Relaxed structures: MoP2

Shear strain was applied to MoP2 between [100] and [010]. The strain is the decrease of the right angle between them, in hundredths of a radian. Only the atoms relaxed in the strained cells.

MoP2 (Cmc21), relaxed in LDA (VASP):
{"group": "Cmc2_1", "cell": {"a": 3.115, "b": 11.108, "c": 4.943}, "sites": [["Mo", "4a", 0, 0.0933, 0.4979], ["P", "4a", 0, 0.297, 0.6974], ["P", "4a", 0, 0.4302, 0.3797]]}

MoP2 (Cmc21), relaxed in rSCAN (VASP):
{"group": "Cmc2_1", "cell": {"a": 3.158, "b": 11.181, "c": 4.992}, "sites": [["Mo", "4a", 0, 0.0933, 0.499], ["P", "4a", 0, 0.2996, 0.6956], ["P", "4a", 0, 0.4309, 0.3804]]}

MoP2 (Cmc21), +1.5% shear strain between [100] and [010], relaxed in r2SCAN (VASP):
{"group": "P2_1", "cell": {"a": 3.164, "b": 4.999, "c": 5.793, "beta": 104.99}, "sites": [["Mo", "2a", 0.0923, 0.0008, 0.1868], ["P", "2a", 0.3024, 0.8045, 0.5995], ["P", "2a", 0.433, 0.1196, 0.8619]]}

MoP2 (Cmc21), +1.5% shear strain between [100] and [010], relaxed in PBEsol (GPAW):
{"group": "P2_1", "cell": {"a": 3.125, "b": 4.959, "c": 5.767, "beta": 104.86}, "sites": [["Mo", "2a", 0.0921, 0.0023, 0.1866], ["P", "2a", 0.2996, 0.8026, 0.5935], ["P", "2a", 0.4325, 0.1201, 0.8603]]}

MoP2 (Cmc21), +1.5% shear strain between [100] and [010], relaxed in LDA (VASP):
{"group": "P2_1", "cell": {"a": 3.115, "b": 4.943, "c": 5.746, "beta": 104.87}, "sites": [["Mo", "2a", 0.0921, 0.002, 0.1865], ["P", "2a", 0.2999, 0.8026, 0.5941], ["P", "2a", 0.4325, 0.1203, 0.8603]]}

MoP2 (Cmc21), +1.5% shear strain between [100] and [010], relaxed in rSCAN (VASP):
{"group": "P2_1", "cell": {"a": 3.158, "b": 4.992, "c": 5.787, "beta": 104.98}, "sites": [["Mo", "2a", 0.0922, 0.001, 0.1866], ["P", "2a", 0.3022, 0.8044, 0.5991], ["P", "2a", 0.433, 0.1196, 0.8617]]}

MoP2 (Cmc21), +3% shear strain between [100] and [010], relaxed in r2SCAN (VASP):
{"group": "P2_1", "cell": {"a": 3.164, "b": 4.999, "c": 5.77, "beta": 104.18}, "sites": [["Mo", "2a", 0.0913, 0.0008, 0.1869], ["P", "2a", 0.305, 0.8046, 0.5995], ["P", "2a", 0.4351, 0.1196, 0.8619]]}

MoP2 (Cmc21), +3% shear strain between [100] and [010], relaxed in PBEsol (GPAW):
{"group": "P2_1", "cell": {"a": 3.125, "b": 4.959, "c": 5.745, "beta": 104.06}, "sites": [["Mo", "2a", 0.091, 0.0022, 0.1867], ["P", "2a", 0.3025, 0.8026, 0.5935], ["P", "2a", 0.4349, 0.1201, 0.8603]]}

MoP2 (Cmc21), +3% shear strain between [100] and [010], relaxed in LDA (VASP):
{"group": "P2_1", "cell": {"a": 3.115, "b": 4.943, "c": 5.724, "beta": 104.07}, "sites": [["Mo", "2a", 0.0909, 0.002, 0.1866], ["P", "2a", 0.3028, 0.8027, 0.5941], ["P", "2a", 0.4349, 0.1203, 0.8604]]}

MoP2 (Cmc21), +3% shear strain between [100] and [010], relaxed in rSCAN (VASP):
{"group": "P2_1", "cell": {"a": 3.159, "b": 4.992, "c": 5.764, "beta": 104.18}, "sites": [["Mo", "2a", 0.0912, 0.0009, 0.1867], ["P", "2a", 0.3049, 0.8045, 0.5991], ["P", "2a", 0.4351, 0.1196, 0.8617]]}

MoP2 (Cmc21), +4.5% shear strain between [100] and [010], relaxed in r2SCAN (VASP):
{"group": "P2_1", "cell": {"a": 3.164, "b": 4.999, "c": 5.748, "beta": 103.38}, "sites": [["Mo", "2a", 0.0903, 0.0006, 0.187], ["P", "2a", 0.3077, 0.8047, 0.5996], ["P", "2a", 0.4371, 0.1197, 0.8619]]}

MoP2 (Cmc21), +4.5% shear strain between [100] and [010], relaxed in PBEsol (GPAW):
{"group": "P2_1", "cell": {"a": 3.126, "b": 4.959, "c": 5.723, "beta": 103.25}, "sites": [["Mo", "2a", 0.0898, 0.0021, 0.1868], ["P", "2a", 0.3053, 0.8028, 0.5936], ["P", "2a", 0.4374, 0.1201, 0.8603]]}

MoP2 (Cmc21), +4.5% shear strain between [100] and [010], relaxed in LDA (VASP):
{"group": "P2_1", "cell": {"a": 3.116, "b": 4.943, "c": 5.702, "beta": 103.26}, "sites": [["Mo", "2a", 0.0898, 0.0019, 0.1867], ["P", "2a", 0.3057, 0.8029, 0.5941], ["P", "2a", 0.4373, 0.1203, 0.8604]]}

MoP2 (Cmc21), +4.5% shear strain between [100] and [010], relaxed in rSCAN (VASP):
{"group": "P2_1", "cell": {"a": 3.159, "b": 4.992, "c": 5.742, "beta": 103.37}, "sites": [["Mo", "2a", 0.0901, 0.0008, 0.1868], ["P", "2a", 0.3076, 0.8046, 0.5992], ["P", "2a", 0.4372, 0.1196, 0.8617]]}
